Relaxed structures: Cd3HgSe2Te2

The amount of In in Cd3HgSe2Te2 was varied, by putting it in place of one Cd atom (site 1 of 2) in cells of 32 and 16 atoms. In each cell the atoms and the lattice relaxed.

Cd3HgSe2Te2 (Amm2), relaxed in GAM (VASP):
{"group": "Amm2", "cell": {"a": 4.648, "b": 9.268, "c": 13.092}, "sites": [["Cd", "2a", 0, 0, 0.5108], ["Cd", "4e", 0.5, 0.2483, 0.242], ["Hg", "2a", 0, 0, 0.0039], ["Se", "2b", 0.5, 0, 0.1256], ["Se", "2b", 0.5, 0, 0.6267], ["Te", "4d", 0, 0.2468, 0.3745]]}

Cd3HgSe2Te2 (Amm2), relaxed in vdW-DF (SIESTA):
{"group": "Amm2", "cell": {"a": 4.654, "b": 9.27, "c": 13.062}, "sites": [["Cd", "2a", 0, 0, 0.5102], ["Cd", "4e", 0.5, 0.249, 0.2415], ["Hg", "2a", 0, 0, 0.0069], ["Se", "2b", 0.5, 0, 0.1255], ["Se", "2b", 0.5, 0, 0.6257], ["Te", "4d", 0, 0.248, 0.3744]]}

In substituting for Cd (site 1 of 2) in Cd3HgSe2Te2 (Amm2), 8.33% In, relaxed in r2SCAN (our DFT code):
32
Lattice="-9.0909 0 0 4.5455 -8.981 0.0186 0 -0.0263 12.707" pbc="T T T"
Hg 0.053 -8.968 0.095
Hg 4.493 -8.968 0.095
Cd -4.523 -4.468 0.12
Cd -0.023 -4.468 0.12
Se 2.273 -8.967 1.631
Se -2.273 -4.505 1.593
Se -6.818 -4.447 1.607
Se -6.818 -0.021 1.566
Cd -2.273 -2.24 3.027
Cd -2.273 -6.749 3.084
Cd 2.273 -6.729 3.11
In -6.818 -2.201 3.085
Te -4.54 -6.76 4.754
Te -0.005 -6.76 4.754
Te -4.536 -2.29 4.759
Te -0.01 -2.29 4.759
Cd -4.536 -8.985 6.493
Cd -0.009 -8.985 6.493
Hg -4.559 -4.565 6.554
Hg 0.013 -4.565 6.554
Se -2.273 -8.996 7.949
Se -2.273 -0.027 7.911
Se -2.273 -4.511 7.971
Se 2.273 -4.509 7.994
Cd 2.273 -6.773 9.433
Cd -2.273 -6.75 9.441
Cd -2.273 -2.26 9.416
Cd -6.818 -2.246 9.43
Te -4.549 -6.737 11.119
Te 0.004 -6.737 11.119
Te -4.542 -2.273 11.099
Te -0.004 -2.273 11.099

In substituting for Cd (site 1 of 2) in Cd3HgSe2Te2 (Amm2), 8.33% In, relaxed in PBEsol (our DFT code):
32
Lattice="-8.9907 0 0 4.4953 -8.9065 0.0165 0 -0.0233 12.5962" pbc="T T T"
Hg 0.042 -8.896 0.091
Hg 4.454 -8.896 0.091
Cd -4.475 -4.436 0.116
Cd -0.02 -4.436 0.116
Se -2.248 -8.904 1.562
Se 2.248 -8.895 1.606
Se -2.248 -4.463 1.58
Se -6.743 -4.432 1.586
Cd -2.248 -2.219 3
Cd -2.248 -6.682 3.06
Cd 2.248 -6.681 3.078
In -6.743 -2.185 3.058
Te -4.492 -6.708 4.717
Te -0.004 -6.708 4.717
Te -4.47 -2.262 4.733
Te -0.025 -2.262 4.733
Cd -4.487 -8.908 6.444
Cd -0.008 -8.908 6.444
Hg -4.509 -4.519 6.47
Hg 0.013 -4.519 6.47
Se -2.248 -4.474 7.892
Se 2.248 -4.469 7.915
Se -6.743 -0.014 7.871
Se -2.248 -0.023 7.855
Cd -2.248 -2.245 9.333
Cd -2.248 -6.688 9.358
Cd 2.248 -6.708 9.351
Cd -6.743 -2.231 9.35
Te -4.499 -6.68 11.019
Te 0.004 -6.68 11.019
Te -4.491 -2.255 11.003
Te -0.004 -2.255 11.003

In substituting for Cd (site 1 of 2) in Cd3HgSe2Te2 (Amm2), 8.33% In, relaxed in GAM (VASP):
32
Lattice="-9.3589 0 0 4.6795 -9.2724 0.0126 0 -0.0177 13.1432" pbc="T T T"
Hg 0.055 -9.269 0.062
Hg 4.625 -9.269 0.062
Cd -4.652 -4.615 0.114
Cd -0.028 -4.615 0.114
Se 2.34 -9.257 1.681
Se -2.34 -4.651 1.652
Se -7.019 -4.579 1.674
Se -7.019 -0.038 1.651
Cd -2.34 -2.311 3.136
Cd -2.34 -6.969 3.206
Cd 2.34 -6.958 3.225
In -7.019 -2.276 3.192
Te -4.676 -6.979 4.916
Te -0.004 -6.979 4.916
Te -4.681 -2.34 4.906
Te 0.002 -2.34 4.906
Cd -4.669 -9.268 6.703
Cd -0.01 -9.268 6.703
Hg -4.693 -4.7 6.741
Hg 0.014 -4.7 6.741
Se -2.34 -9.281 8.225
Se -2.34 -4.65 8.245
Se -2.34 -0.02 8.193
Se 2.34 -4.651 8.269
Cd -2.34 -2.329 9.744
Cd -2.34 -6.959 9.77
Cd 2.34 -6.981 9.767
Cd -7.019 -2.317 9.76
Te -4.682 -6.945 11.502
Te 0.002 -6.945 11.502
Te -4.676 -2.348 11.477
Te -0.004 -2.348 11.477

In substituting for Cd (site 1 of 2) in Cd3HgSe2Te2 (Amm2), 8.33% In, relaxed in HSE06 (our DFT code):
32
Lattice="-9.0757 0 0 4.5379 -8.9952 0.0104 0 -0.0148 12.7358" pbc="T T T"
Cd -4.513 -4.477 0.106
Cd -0.025 -4.477 0.106
Hg -4.495 -0.002 0.081
Hg -0.043 -0.002 0.081
Se 2.269 -8.976 1.615
Se -2.269 -4.507 1.595
Se -6.807 -4.445 1.614
Se -6.807 -0.031 1.587
Cd -2.269 -2.235 3.026
Cd -2.269 -6.756 3.089
Cd 2.269 -6.745 3.108
In -6.807 -2.212 3.098
Te -4.534 -6.764 4.763
Te -0.004 -6.764 4.763
Te -4.529 -2.284 4.771
Te -0.008 -2.284 4.771
Cd -4.527 -8.991 6.5
Cd -0.01 -8.991 6.5
Hg -4.55 -4.573 6.546
Hg 0.012 -4.573 6.546
Se -2.269 -0.013 7.936
Se -2.269 -8.997 7.966
Se -6.807 -4.504 7.992
Se -2.269 -4.503 7.972
Cd -2.269 -2.255 9.435
Cd -6.807 -2.245 9.447
Cd 2.269 -6.763 9.454
Cd -2.269 -6.74 9.461
Te -4.541 -6.747 11.149
Te 0.003 -6.747 11.149
Te -4.535 -2.264 11.123
Te -0.003 -2.264 11.123

In substituting for Cd (site 1 of 2) in Cd3HgSe2Te2 (Amm2), 8.33% In, relaxed in vdW-DF (SIESTA):
32
Lattice="-9.3411 0 0 4.6705 -9.319 0.0117 0 -0.0167 13.1119" pbc="T T T"
Cd -4.655 -4.665 0.103
Cd -0.016 -4.665 0.103
Hg -4.647 0 0.069
Hg -0.024 0 0.069
Se -2.335 -9.274 1.633
Se 2.335 -4.664 1.645
Se -2.335 -4.645 1.64
Se 2.335 -9.318 1.653
Cd -2.335 -2.308 3.126
Cd -2.335 -6.957 3.178
Cd 2.335 -7.012 3.179
In -7.006 -2.283 3.19
Te -4.671 -7.018 4.912
Te 0 -7.018 4.912
Te -4.629 -2.353 4.952
Te -0.042 -2.353 4.952
Cd -4.67 -9.313 6.707
Cd 0 -9.313 6.707
Hg -4.681 -4.725 6.709
Hg 0.01 -4.725 6.709
Se -2.335 -9.327 8.21
Se -7.006 -4.665 8.234
Se -2.335 -4.673 8.22
Se -2.335 -0.01 8.201
Cd -2.335 -6.988 9.727
Cd 2.335 -6.997 9.729
Cd -7.006 -2.33 9.726
Cd -2.335 -2.347 9.72
Te -4.671 -6.995 11.464
Te 0 -6.995 11.464
Te -4.671 -2.361 11.462
Te 0 -2.361 11.462

In substituting for Cd (site 1 of 2) in Cd3HgSe2Te2 (Amm2), 16.7% In, relaxed in r2SCAN (our DFT code):
16
Lattice="4.5438 -4.5347 6.3889 -4.5438 4.5008 6.3648 -4.5438 -4.5008 -6.3648" pbc="T T T"
Te -4.533 -2.269 -1.612
Cd -4.517 -4.504 0.116
Cd -0.027 -4.504 0.116
Hg -4.491 -0.051 0.144
Hg -0.053 -0.051 0.144
Se -2.272 -4.518 1.606
Se -6.816 0.025 1.571
Se -2.272 0.007 1.659
In -6.816 -2.22 3.049
Cd -2.272 -6.755 3.114
Cd -2.272 -2.262 3.073
Te -4.544 -2.296 4.795
Te 0 -2.296 4.795
Te -4.554 2.232 4.753
Se -2.272 -0.012 7.949
Cd -2.272 -2.273 9.452

In substituting for Cd (site 1 of 2) in Cd3HgSe2Te2 (Amm2), 16.7% In, relaxed in PBEsol (our DFT code):
16
Lattice="4.4843 -4.4898 6.3141 -4.4843 4.4934 6.3166 -4.4843 -4.4934 -6.3166" pbc="T T T"
Te -4.48 -2.263 -1.598
Cd -4.459 -4.477 0.11
Cd -0.025 -4.477 0.11
Hg -4.43 -0.055 0.115
Hg -0.055 -0.055 0.115
Se -2.242 -4.482 1.588
Se -6.726 0.037 1.552
Se -2.242 0.02 1.636
In -6.726 -2.209 3.019
Cd -2.242 -2.237 3.025
Cd -2.242 -6.712 3.054
Te -4.489 2.23 4.719
Te -4.467 -2.251 4.759
Te -0.017 -2.251 4.759
Se -2.242 -0.001 7.88
Cd -2.242 -2.245 9.358

In substituting for Cd (site 1 of 2) in Cd3HgSe2Te2 (Amm2), 16.7% In, relaxed in GAM (VASP):
16
Lattice="4.6867 -4.6652 6.6082 -4.6867 4.6478 6.5957 -4.6867 -4.6478 -6.5957" pbc="T T T"
Te -4.68 -2.343 -1.677
Cd -4.661 -4.633 0.115
Cd -0.026 -4.633 0.115
Hg -4.642 -0.048 0.114
Hg -0.044 -0.048 0.114
Se -2.343 -4.653 1.658
Se -7.03 -0.011 1.66
Se -2.343 0.012 1.699
Cd -2.343 -6.971 3.219
In -7.03 -2.303 3.19
Cd -2.343 -2.32 3.172
Te -4.693 2.305 4.919
Te -4.683 -2.335 4.952
Te -0.004 -2.335 4.952
Se -2.343 0.01 8.252
Cd -2.343 -2.352 9.802

In substituting for Cd (site 1 of 2) in Cd3HgSe2Te2 (Amm2), 16.7% In, relaxed in vdW-DF (SIESTA):
16
Lattice="4.6756 -4.6907 6.5901 -4.6756 4.6836 6.585 -4.6756 -4.6836 -6.585" pbc="T T T"
Te -4.659 -2.365 -1.657
Cd -4.646 -4.685 0.116
Cd -0.03 -4.685 0.116
Hg -4.634 -0.049 0.114
Hg -0.042 -0.049 0.114
Se -7.013 0.065 1.608
Se -2.338 -4.682 1.674
Se -2.338 0.008 1.698
In -7.013 -2.296 3.14
Cd -2.338 -7.02 3.209
Cd -2.338 -2.33 3.18
Te -4.692 2.319 4.928
Te -4.663 -2.36 4.971
Te -0.013 -2.36 4.971
Se -2.338 -0.016 8.2
Cd -2.338 -2.33 9.748
